Crystal record: CsBaSrO6I (R3)

CsBaSrO6I was modelled from CsSr2O6I (R3) by replacing 50% of the Sr by Ba in an ordered pattern.

Structure relaxed by PBEsol in our DFT code. Also run on that structure: the hybrid HSE06 (our DFT code). Relaxed separately: the machine-learned potential SevenNet-0.

Computing times, on virtual CPUs of a shared Intel Xeon server
Method | k-points | One run
PBEsol (our DFT code) | 5×5×5 | 1.8 min on 1 CPU
r2SCAN (our DFT code) | 5×5×5 | 78 s on 1 CPU
TASK (VASP) | 5×5×5 | not given
HISS (our DFT code) | 3×3×3 | 2.5 min on 1 CPU
HSE06 (our DFT code) | 3×3×3 | 2.2 min on 1 CPU
HSE06+BSE (VASP) | 5×5×5 | not given
SevenNet-0 | n/a | under 1 s on 1 CPU
One run is the wall time to compute the 10-atom cell from scratch, at fixed geometry with those k-points, plus any analysis of its bands, orbitals and charges, which differs between methods. The time of a method with +BSE in its name includes its semilocal bands and screening, but not the run whose gap it borrows.

Spin-orbit coupling is left out of the properties listed below, though the crystal holds I. The formation energy's elemental references include the I2 molecule.

The crystal is trigonal (R3). Its primitive cell in JSON:
{"lattice_angstrom": [[3.0521, 1.7621, 5.7284], [-3.0521, 1.7621, 5.7284], [0.0, -3.5242, 5.7284]], "species": ["O", "O", "O", "O", "O", "O", "Ba", "Sr", "I", "Cs"], "fractional": [[0.8059, 0.3367, 0.3775], [0.3367, 0.3775, 0.8059], [0.3775, 0.8059, 0.3367], [0.5086, 0.0926, 0.5337], [0.0926, 0.5337, 0.5086], [0.5337, 0.5086, 0.0926], [0.8021, 0.8021, 0.8021], [0.2572, 0.2572, 0.2572], [0.4462, 0.4462, 0.4462], [0.0281, 0.0281, 0.0281]]}

At 0 K, PBEsol finds no imaginary vibration at the zone centre.

Band gap (eV): PBEsol gives 2.43, HSE06 gives 4.16
Formation energy (eV/atom): PBEsol gives −1.770, SevenNet-0 gives −1.718
Volume per atom (Å³): PBEsol gives 18.48, SevenNet-0 gives 19.54
Mean static permittivity: PBEsol gives 12.3

In PBEsol the gap is direct; the valence edge is mainly O p. In GPAW, PBEsol gives a band gap of 2.03 eV and a volume per atom of 18.87 Å³. Local-orbital BLYP+D3(BJ) in the program SIESTA has no result, as its relaxation didn't settle in 14 steps. Excitons were added by the Bethe-Salpeter equation (HSE06+BSE, in VASP), on r2SCAN bands moved rigidly to the gap of HSE06. In tests, such excitons' binding energies lay 10 to 90% above those of published calculations. The ions are held still. In a polar crystal their screening weakens the real binding, at times severalfold if it is well under 1 eV. The equation's k-mesh and limited bands can put its refractive index 5% off, or 10% near the absorption edge. HSE06's gap is often 1 to 3 eV too narrow in a wide-gap crystal, and about 1 eV in a thin film, which puts the excitons too low by as much, and an index up to 15% too high. In HSE06+BSE, the lowest direct exciton's binding energy is 1.50 eV and the mean refractive index at 589 nm is 1.87. The binding energy counts from the smallest direct gap, and that exciton is dark or weak.